Crystal record: Ta2Mo2S7Se (P3m1)

This crystal was built from W2Mo2S7Se (P3m1; itself made from WS2 by substitution) by replacing W by Ta.

Method
Structure relaxed by PBE+D3(BJ) in the program GPAW.

Computing times, on virtual CPUs of a shared server
Method | k-points | One run
PBE+D3(BJ) (GPAW) | 12×12×2 | 2.8 min on 8 CPUs
One run is the wall time to compute the 12-atom cell from scratch, at fixed geometry with those k-points, plus any analysis of its bands, orbitals and charges, which differs between methods.

The density of states is a broadened average over interpolated bands, and can be 20% or more from the value at the Fermi level itself. The orbitals' densities at the program's own Fermi level add up to more than the PBE+D3(BJ) density of states. Two such values in three are over 10% too low, and some by half. The formation energy's elemental references include the S8 molecule.

Structure
data_Ta2Mo2S7Se
_symmetry_space_group_name_H-M 'P3m1'
_symmetry_Int_Tables_number 156
_cell_length_a 3.242
_cell_length_b 3.242
_cell_length_c 24.188
_cell_angle_alpha 90
_cell_angle_beta 90
_cell_angle_gamma 120
loop_
_atom_site_label
_atom_site_fract_x
_atom_site_fract_y
_atom_site_fract_z
S1 0 0 0.313
S2 0 0 0.4398
S3 0.3333 0.6667 0.1948
S4 0 0 0.8086
S5 0.3333 0.6667 0.5586
S6 0 0 0.9355
S7 0.3333 0.6667 0.6899
Se1 0.3333 0.6667 0.057
Mo1 0.3333 0.6667 0.3764
Mo2 0.3333 0.6667 0.8721
Ta1 0 0 0.1301
Ta2 0 0 0.6242

Properties
Method | Formation energy (eV/atom) | Volume per atom (Å³) | Density of states within 0.4 eV of E_F (states/eV per atom)
PBE+D3(BJ) | −1.030 | 18.35 | 0.34

It has no band gap in PBE+D3(BJ), and the states at the Fermi level are mainly Ta d.